Relaxed structures: Li2CSe3

One point defect at a time was put into Li2CSe3: Se vacancy; Se interstitial. The perfect cell has 36 atoms. Its lattice was held, and the atoms relaxed.

A neutral Se vacancy in Li2CSe3 (P63/mcm), 36-atom cell, relaxed in PBE (VASP):
35
Lattice="6.1694 0 6.9873 -3.0847 5.3429 6.9873 -3.0847 -5.3429 6.9873" pbc="T T T"
C 0.276 -0.478 2.88
C 0.039 -0.068 4.314
Se -1.893 0.067 4.842
Se 0.889 1.673 4.842
Se 0.99 -1.714 5.086
Se -2.154 -3.693 5.424
Se 4.275 0.019 5.424
Se -2.163 3.746 5.368
Li -2.946 -1.447 6.673
Li 2.726 1.828 6.673
Li 0.075 -3.454 6.874
Li 2.953 -1.792 6.874
Li -3.075 1.821 7.074
Li -0.039 3.574 7.074
Se -0.944 -1.623 8.598
C -0.001 0.002 8.6
Se 1.878 0.007 8.598
Se -0.94 1.628 8.678
Li -0.016 -3.585 10.481
Li 3.113 -1.779 10.481
Li -3.06 -1.641 10.568
Li -3.094 1.751 10.573
Li 2.951 1.829 10.568
Li 0.031 3.554 10.573
Se 0.946 -1.639 12.235
Se -1.873 -0.028 12.3
C 0.01 -0.017 12.252
Se 0.961 1.608 12.3
Se -0.915 1.585 15.709
Se -0.9 -1.687 15.769
Se 1.911 -0.064 15.769
C 0.024 -0.042 15.763
Se -4.3 0.013 15.986
Se 2.139 3.73 15.986
C -0.017 0.029 19.421

A neutral Se interstitial in Li2CSe3 (P63/mcm), 36-atom cell, relaxed in PBE (VASP):
37
Lattice="6.1694 0 6.9873 -3.0847 5.3429 6.9873 -3.0847 -5.3429 6.9873" pbc="T T T"
C 0.091 -0.014 1.688
Se -1.808 -0.049 5.266
C 0.068 -0.006 5.35
Se 4.141 -0.034 5.289
Se 0.91 1.669 5.331
Se 0.984 -1.642 5.35
Li -3.014 -1.674 7.045
Li -2.945 1.664 7.022
Li 3.059 -1.74 7.108
Li -0.1 -3.327 7.258
Li -0.029 3.311 7.405
Se 1.969 0.049 8.76
Se -0.89 -1.641 9.103
Se -0.972 1.602 9.123
C 0.146 0.006 9.647
Li 3.265 -1.654 10.13
Li 3.332 1.602 10.202
Li -3.105 -1.864 10.258
Li -3.136 1.851 10.447
Li 0.035 3.522 10.483
Li 0.029 -3.508 10.574
C 0.48 -0.001 11.133
Se 1.372 -1.682 11.818
Se 1.349 1.722 11.812
Se 3.794 -3.671 12.148
Se 3.842 3.733 12.14
Se -3.045 -0.147 12.245
Se -0.77 0.175 12.639
Li -0.014 -3.551 13.958
Se 2.217 -3.734 15.577
C 0.016 -0.006 15.641
Se 2.277 3.669 15.61
Se -0.852 -1.671 15.716
Se -4.224 0.031 15.732
Se 1.894 0.039 15.653
Se -0.946 1.606 15.707
C -0.166 0.02 19.174
